Relaxed structures: MgZn3S3Se

Films of MgZn3S3Se with (010) faces were cut to different thicknesses. Each has the bulk's composition, and bare surfaces. Indices refer to the conventional cell of the ordered crystal (Cm). The in-plane lattice was held at the bulk's, and all atoms relaxed.

The (010) surface of MgZn3S3Se (Cm), 3.9 Å film, relaxed in PBEsol (VASP):
16
Lattice="12.7374 -0.0002 0 -0.0423 6.7245 0 0 0 14.9455" pbc="T T F"
Se 5.28 5.518 6.085
S 8.745 1.124 6.262
S 11.838 5.674 6.427
S 2.223 1.126 6.65
Mg 6.51 0.788 7.005
Zn 9.686 5.966 7.014
Zn 3.224 5.921 7.204
Zn 0.09 0.782 7.32
Zn 6.438 4.144 7.625
Zn 9.614 2.558 7.741
Zn 3.338 2.603 7.932
Mg 0.12 4.15 7.941
S 8.571 4.488 8.295
S 5.49 2.312 8.519
S 2.355 4.486 8.683
Se 11.67 2.155 8.86

The (010) surface of MgZn3S3Se (Cm), 5.8 Å film, relaxed in PBEsol (VASP):
24
Lattice="12.7374 -0.0002 0 -0.0423 6.7245 0 0 0 16.891" pbc="T T F"
Se 5.483 5.332 6.271
S 11.802 5.571 6.344
S 8.77 1.281 6.421
S 2.366 1.143 6.47
Mg 6.461 0.873 6.742
Zn 0.191 0.733 6.852
Zn 3.288 5.884 6.924
Zn 9.684 6.039 6.932
Zn 3.053 2.19 8.446
Se 11.827 2.175 8.446
S 5.435 2.254 8.446
Zn 9.328 2.256 8.446
S 2.31 4.449 8.446
Zn 6.246 4.498 8.446
S 8.663 4.564 8.446
Mg 12.572 4.593 8.446
Zn 0.191 0.733 10.039
Zn 3.288 5.884 9.967
Zn 9.684 6.039 9.959
Mg 6.461 0.873 10.149
S 2.366 1.143 10.421
S 8.77 1.281 10.47
S 11.802 5.571 10.547
Se 5.483 5.332 10.62

The (010) surface of MgZn3S3Se (Cm), 7.8 Å film, relaxed in PBEsol (VASP):
32
Lattice="12.7374 -0.0002 0 -0.0423 6.7245 0 0 0 18.8365" pbc="T T F"
Se 5.46 5.354 6.173
S 11.829 5.63 6.283
S 8.778 1.217 6.399
S 2.381 1.142 6.55
Mg 6.494 0.811 6.881
Zn 0.211 0.745 6.954
Zn 3.336 5.9 7.042
Zn 9.724 6.01 6.975
Zn 6.305 4.442 8.243
Zn 9.404 2.249 8.335
Mg 12.623 4.588 8.298
Zn 3.07 2.248 8.447
S 8.684 4.509 8.402
Se 11.862 2.184 8.534
S 5.439 2.277 8.477
S 2.329 4.487 8.528
S 8.718 1.125 10.308
Se 5.472 5.547 10.303
S 2.336 1.147 10.435
Zn 9.418 5.61 10.39
S 11.787 5.639 10.36
Mg 6.276 1.225 10.539
Zn 3.014 5.612 10.502
Zn 12.695 1.08 10.593
Zn 9.726 2.538 11.795
Zn 3.377 2.648 11.862
Zn 6.559 4.107 11.882
Mg 0.104 4.174 11.955
S 8.728 4.504 12.287
S 2.389 4.579 12.438
S 5.481 2.268 12.554
Se 11.85 1.992 12.663

The (010) surface of MgZn3S3Se (Cm), 9.7 Å film, relaxed in PBEsol (VASP):
40
Lattice="12.7374 -0.0002 0 -0.0423 6.7245 0 0 0 20.7821" pbc="T T F"
Se 5.494 5.353 6.204
S 11.833 5.572 6.306
S 2.392 1.13 6.514
S 8.816 1.223 6.455
Mg 6.52 0.824 6.826
Zn 0.221 0.71 6.877
Zn 3.348 5.897 7.008
Zn 9.745 6.003 7.013
Zn 6.317 4.471 8.309
Zn 3.078 2.229 8.43
Se 11.87 2.186 8.416
S 5.438 2.3 8.382
Zn 9.414 2.25 8.416
Mg 12.635 4.588 8.36
S 2.345 4.465 8.486
S 8.693 4.514 8.457
Zn -0.001 1.074 10.391
S 2.356 1.11 10.391
S 8.726 1.172 10.391
Mg 6.282 1.259 10.391
Se 5.517 5.536 10.391
Zn 3.069 5.598 10.391
Zn 9.416 5.653 10.391
S 11.777 5.653 10.391
S 2.345 4.465 12.297
S 8.693 4.514 12.325
Zn 3.078 2.229 12.352
Se 11.87 2.186 12.366
S 5.438 2.3 12.4
Zn 9.414 2.25 12.366
Mg 12.635 4.588 12.422
Zn 6.317 4.471 12.473
Zn 3.348 5.897 13.774
Zn 9.745 6.003 13.769
Zn 0.221 0.71 13.905
Mg 6.52 0.824 13.956
S 2.392 1.13 14.268
S 8.816 1.223 14.327
S 11.833 5.572 14.476
Se 5.494 5.353 14.578
